Orthorhombic RbPdFeF5 from first principles

The starting structure is that of CsPdNiF5 (Imma), with Ni replaced by Fe, and Cs replaced by Rb.

Method
VASP relaxed the atoms and the lattice in PBE+U, with PBE PAW potentials (F, Fe_pv, Rb_sv, Pd), a 520 eV cutoff, Gaussian smearing of 0.05 eV, U = 5.3 eV on Fe d and 5×5×5 k-points along the computed cell's own vectors. r2SCAN was run once at that geometry, with no U, from the same starting spins. The spins are collinear and spin–orbit coupling is left out, so no moment has an orbital part. An atom's moment is the part within a sphere round it, so the atoms' moments needn't add up to the cell's. In a test, such moments on V to Ni lay typically 0.2 to 0.4 μB from measured ordered moments. In a test, a search of spin orders like the one below ended with antiparallel spins for three in four known antiferromagnets, and with parallel ones for seven in eight ferromagnets.

Computing times, on virtual CPUs of a shared server
Method | k-points | Work | Runs | Total CPU time
PBE+U (VASP) | 5×5×5 | 1 cell of 16 atoms, relaxed | 6 | 9.1 h
r2SCAN (VASP) | 5×5×5 | 1 cell of 16 atoms, fixed geometry | 1 | 4.3 h
A total includes any relaxation, mostly from another method's geometry, and further runs for band edges, spin states, other properties or references, whose cells and meshes can differ.

The PBE+U formation energy is against the pure elements, each relaxed by the same method but with no U on Fe. It includes the fitted corrections of Wang et al. (2021) that the Materials Project uses: −0.462 eV for each F and −2.256 eV for each Fe. In a test on known compounds, such values lay typically 0.05 eV per atom from measured enthalpies, and over 0.18 in one case of ten. It doesn't show whether the crystal is stable against other compounds.

Results
Property | Method and value
Net spin moment of the 16-atom cell | PBE+U gives 0.00 μB, r2SCAN gives 0.00 μB
Formation energy | PBE+U gives −2.357 eV/atom
Volume | PBE+U gives 16.69 Å³ per atom

In PBE+U the state given has antiparallel spins that cancel, and a gap at the computed k-points. Its spins started with sizes of 5 μB on Fe. The crystal was first relaxed from a start with parallel spins, and one other pattern of signs was then tried at that geometry. That lay 5 meV per atom of Fe below the first state, so it was relaxed in its turn and is the one given. The first had parallel spins, with a net moment of 8.00 μB for this cell. So small a difference leaves the true order open. The relaxation kept the symmetry of the atoms and their starting spins. Any distortions of under 0.02 Å were then averaged out.

Structure
The crystal is orthorhombic (Imma). Its 16-atom cell in extended XYZ format, in Å:
16
Lattice="-3.2599 3.7702 5.4316 3.2599 -3.7702 5.4316 3.2599 3.7702 -5.4316" pbc="T T T"
F 1.651 4.25 4.137
F 4.911 -0.48 1.294
F 1.609 4.25 1.294
F 1.609 3.29 -1.294
F 1.609 -0.48 1.294
F -1.651 4.25 4.137
F 0 1.885 0.785
F 3.26 1.885 4.646
F 1.651 0.48 6.726
F 1.651 -0.48 4.137
Fe 0 3.77 0
Fe 0 0 0
Rb 3.26 1.885 1.054
Rb 0 1.885 4.378
Pd 1.63 1.885 -2.716
Pd 1.63 -1.885 2.716

Spin moments in μB, in the same order of atoms:
PBE+U: −0.02 −0.02 0.02 0.02 −0.02 −0.02 0.00 0.00 0.02 0.02 3.79 −3.79 0.00 0.00 0.00 0.00
r2SCAN: −0.04 −0.04 0.04 0.04 −0.04 −0.04 0.00 0.00 0.04 0.04 3.81 −3.81 0.00 0.00 0.00 0.00